Trigonal CsYSSe from first principles

CsYSSe was derived from CsScSSe (R3m) by replacing Sc by Y.

Method
VASP relaxed the cell in r2SCAN, with PBE PAW potentials (S, Se, Y_sv, Cs_sv), a 500 eV cutoff, Gaussian smearing of 0.02 eV. A copy was also relaxed with the hybrid HSE06 (VASP).

Computing times, on virtual CPUs of a shared Intel Xeon server
Method | k-points | One run
r2SCAN (VASP) | 8×8×8 | 2.8 min on 1 CPU
MS-B86bl (VASP) | 8×8×8 | 3.1 min on 1 CPU
DD-RSH-CAM (VASP) | 5×5×5 | 6.7 min on 12 CPUs
HSE06 (VASP) | 4×4×4 | 3.3 min on 12 CPUs
One run is the wall time to compute the 4-atom cell from scratch, at fixed geometry with those k-points, plus any analysis of its bands, orbitals and charges, which differs between methods. One run of DD-RSH-CAM (VASP) leaves out the run for its permittivity. Semilocal runs correct the energies, forces and stresses of HSE06 (VASP) for a coarse k-mesh, and a single run's time leaves them out.

The formation energy's elemental references include the S8 molecule. For the thermal conductivity, force constants were fitted to randomly displaced supercells, with k-meshes of their own, for the phonons' Boltzmann equation with three-phonon, four-phonon and isotope scattering. The crystal is perfect, ordered and at its 0 K volume, and conduction and scattering by electrons are left out. With r2SCAN or PBEsol, half of about 90 measured crystals came within a fifth and nine in ten within a factor of 2, not counting the softest and most anharmonic, for which no value is given. Where no program gave Born charges under r2SCAN, PBEsol's were used, which in eleven tests changed a value by up to 4%. A random alloy can conduct several times less than an ordered one, and tens of times less if its masses differ widely. A learned potential lacks long-range dipole forces, and is typically 10 to 25% from DFT. The HSE06 k-mesh is coarse, which can put its gap about 0.05 eV off.

Structure
The crystal is trigonal (R3m). Its primitive cell in JSON:
{"lattice_angstrom": [[2.0766, 3.5968, 0.0], [-2.0766, 3.5968, 0.0], [0.0, -2.3979, 8.2811]], "species": ["S", "Y", "Se", "Cs"], "fractional": [[0.4355, 0.4355, 0.3066], [0.8265, 0.8265, 0.4795], [0.2244, 0.2244, 0.6732], [0.9996, 0.9996, 0.9989]]}

Properties
Property | r2SCAN | HSE06
Band gap (eV) | 2.39 | 2.90
Formation energy (eV/atom) | −2.079 | −1.979
Volume per atom (Å³) | 30.93 | 30.76
Mean lattice thermal conductivity at 300 K (W/(m K)) | 3.04 | n/a

In r2SCAN the gap is indirect; the valence edge is mainly Se p and S p; the conduction edge is mainly Y d.

Stability
At 0 K, r2SCAN finds no imaginary vibration at the zone centre.